Relaxed structures: WMoS2Se2

In WMoS2Se2, every W atom was replaced by Ti, Nb, Ta or Re. Each began in the structure of WMoS2Se2, and the atoms and the lattice relaxed within its symmetry.

WMoS2Se2 (Pm), relaxed in PBE+D3(BJ) (VASP):
{"group": "Pm", "cell": {"a": 5.568, "b": 3.224, "c": 6.497, "beta": 107.36}, "sites": [["Mo", "1b", 0.1728, 0.5, 0.9997], ["S", "1a", 0.2464, 0, 0.7497], ["S", "1a", 0.4189, 0, 0.2507], ["Se", "1b", 0.7383, 0.5, 0.7273], ["Se", "1b", 0.9306, 0.5, 0.2735], ["W", "1a", 0.6603, 0, 0.0012]]}

TiMoS2Se2 (Pm), held on the lattice of WMoS2Se2, relaxed in PBE+D3(BJ) (VASP):
{"group": "Pm", "cell": {"a": 5.568, "b": 3.223, "c": 6.496, "beta": 107.34}, "sites": [["Mo", "1b", 0.1689, 0.5, 0.9988], ["S", "1a", 0.2467, 0, 0.7534], ["S", "1a", 0.4158, 0, 0.2461], ["Se", "1b", 0.7348, 0.5, 0.7238], ["Se", "1b", 0.9296, 0.5, 0.2772], ["Ti", "1a", 0.6716, 0, 0.0027]]}
